Relaxed structures: NbTe2

Biaxial strain was applied to NbTe2 in the (001) plane. Positive strain is tensile. The atoms and the rest of the lattice relaxed, so that the only stress is the imposed one.

NbTe2 (C2/m), relaxed in PBE+D3(BJ) (GPAW):
{"group": "C2/m", "cell": {"a": 14.314, "b": 3.595, "c": 9.164, "beta": 109.23}, "sites": [["Nb", "2a", 0, 0, 0], ["Nb", "4i", 0.137, 0.5, 0.2882], ["Te", "4i", 0.0009, 0, 0.6881], ["Te", "4i", 0.1523, 0.5, 0.006], ["Te", "4i", 0.2013, 0.5, 0.6211]]}

NbTe2 (C2/m), relaxed in optB88-vdW (CP2K):
{"group": "C2/m", "cell": {"a": 15.089, "b": 3.732, "c": 9.626, "beta": 111.04}, "sites": [["Nb", "2a", 0, 0, 0], ["Nb", "4i", 0.1387, 0.5, 0.29], ["Te", "4i", 0.0062, 0, 0.3072], ["Te", "4i", 0.1473, 0.5, 0.0136], ["Te", "4i", 0.2044, 0.5, 0.6206]]}

NbTe2 (C2/m), -0.8% biaxial strain in the (001) plane, relaxed in r2SCAN+D3(BJ) (VASP):
{"group": "C2/m", "cell": {"a": 14.545, "b": 3.637, "c": 9.41, "beta": 110.1}, "sites": [["Nb", "2a", 0, 0, 0], ["Nb", "4i", 0.138, 0.5, 0.289], ["Te", "4i", 0.0017, 0, 0.3064], ["Te", "4i", 0.1505, 0.5, 0.0127], ["Te", "4i", 0.2026, 0.5, 0.6183]]}

NbTe2 (C2/m), -0.8% biaxial strain in the (001) plane, relaxed in PBE+D3(BJ) (GPAW):
{"group": "C2/m", "cell": {"a": 14.198, "b": 3.566, "c": 9.17, "beta": 108.96}, "sites": [["Nb", "2a", 0, 0, 0], ["Nb", "4i", 0.137, 0.5, 0.288], ["Te", "4i", 0.0024, 0, 0.6889], ["Te", "4i", 0.1536, 0.5, 0.0066], ["Te", "4i", 0.2001, 0.5, 0.6201]]}

NbTe2 (C2/m), -0.8% biaxial strain in the (001) plane, relaxed in optB88-vdW (CP2K):
{"group": "C2/m", "cell": {"a": 14.967, "b": 3.702, "c": 9.652, "beta": 110.88}, "sites": [["Nb", "2a", 0, 0, 0], ["Nb", "4i", 0.1386, 0.5, 0.2898], ["Te", "4i", 0.0042, 0, 0.3057], ["Te", "4i", 0.149, 0.5, 0.0152], ["Te", "4i", 0.203, 0.5, 0.6192]]}

NbTe2 (C2/m), +0.8% biaxial strain in the (001) plane, relaxed in r2SCAN+D3(BJ) (VASP):
{"group": "C2/m", "cell": {"a": 14.783, "b": 3.696, "c": 9.373, "beta": 110.51}, "sites": [["Nb", "2a", 0, 0, 0], ["Nb", "4i", 0.1379, 0.5, 0.2894], ["Te", "4i", 0.0055, 0, 0.3091], ["Te", "4i", 0.1472, 0.5, 0.0101], ["Te", "4i", 0.2054, 0.5, 0.6209]]}

NbTe2 (C2/m), +0.8% biaxial strain in the (001) plane, relaxed in PBE+D3(BJ) (GPAW):
{"group": "C2/m", "cell": {"a": 14.43, "b": 3.623, "c": 9.159, "beta": 109.52}, "sites": [["Nb", "2a", 0, 0, 0], ["Nb", "4i", 0.1369, 0.5, 0.2885], ["Te", "4i", 0.0008, 0, 0.3126], ["Te", "4i", 0.1509, 0.5, 0.0053], ["Te", "4i", 0.2026, 0.5, 0.622]]}

NbTe2 (C2/m), +0.8% biaxial strain in the (001) plane, relaxed in optB88-vdW (CP2K):
{"group": "C2/m", "cell": {"a": 15.211, "b": 3.762, "c": 9.596, "beta": 111.19}, "sites": [["Nb", "2a", 0, 0, 0], ["Nb", "4i", 0.1387, 0.5, 0.2902], ["Te", "4i", 0.0083, 0, 0.309], ["Te", "4i", 0.1456, 0.5, 0.0118], ["Te", "4i", 0.2058, 0.5, 0.6222]]}

NbTe2 (C2/m), +1.6% biaxial strain in the (001) plane, relaxed in r2SCAN+D3(BJ) (VASP):
{"group": "C2/m", "cell": {"a": 14.899, "b": 3.725, "c": 9.356, "beta": 110.73}, "sites": [["Nb", "2a", 0, 0, 0], ["Nb", "4i", 0.1379, 0.5, 0.2896], ["Te", "4i", 0.0075, 0, 0.3105], ["Te", "4i", 0.1455, 0.5, 0.0088], ["Te", "4i", 0.2068, 0.5, 0.6222]]}

NbTe2 (C2/m), +1.6% biaxial strain in the (001) plane, relaxed in PBE+D3(BJ) (GPAW):
{"group": "C2/m", "cell": {"a": 14.542, "b": 3.652, "c": 9.157, "beta": 109.83}, "sites": [["Nb", "2a", 0, 0, 0], ["Nb", "4i", 0.1369, 0.5, 0.2886], ["Te", "4i", 0.0025, 0, 0.3134], ["Te", "4i", 0.1495, 0.5, 0.0046], ["Te", "4i", 0.2038, 0.5, 0.6229]]}

NbTe2 (C2/m), +1.6% biaxial strain in the (001) plane, relaxed in optB88-vdW (CP2K):
{"group": "C2/m", "cell": {"a": 15.33, "b": 3.792, "c": 9.577, "beta": 111.41}, "sites": [["Nb", "2a", 0, 0, 0], ["Nb", "4i", 0.1387, 0.5, 0.2904], ["Te", "4i", 0.0102, 0, 0.3104], ["Te", "4i", 0.144, 0.5, 0.0104], ["Te", "4i", 0.2072, 0.5, 0.6235]]}

NbTe2 (C2/m), +1.6% biaxial strain in the (001) plane, other dimensions held, relaxed in r2SCAN+D3(BJ) (VASP):
{"group": "C2/m", "cell": {"a": 14.9, "b": 3.725, "c": 9.405, "beta": 110.58}, "sites": [["Nb", "2a", 0, 0, 0], ["Nb", "4i", 0.138, 0.5, 0.2896], ["Te", "4i", 0.007, 0, 0.309], ["Te", "4i", 0.1458, 0.5, 0.01], ["Te", "4i", 0.2066, 0.5, 0.6212]]}

NbTe2 (C2/m), +1.6% biaxial strain in the (001) plane, other dimensions held, relaxed in PBE+D3(BJ) (GPAW):
{"group": "C2/m", "cell": {"a": 14.544, "b": 3.652, "c": 9.179, "beta": 109.53}, "sites": [["Nb", "2a", 0, 0, 0], ["Nb", "4i", 0.137, 0.5, 0.2886], ["Te", "4i", 0.0023, 0, 0.3129], ["Te", "4i", 0.1495, 0.5, 0.0049], ["Te", "4i", 0.2038, 0.5, 0.6225]]}

NbTe2 (C2/m), +1.6% biaxial strain in the (001) plane, other dimensions held, relaxed in optB88-vdW (CP2K):
{"group": "C2/m", "cell": {"a": 15.332, "b": 3.792, "c": 9.635, "beta": 111.26}, "sites": [["Nb", "2a", 0, 0, 0], ["Nb", "4i", 0.1388, 0.5, 0.2903], ["Te", "4i", 0.0098, 0, 0.3088], ["Te", "4i", 0.1442, 0.5, 0.0118], ["Te", "4i", 0.207, 0.5, 0.6224]]}
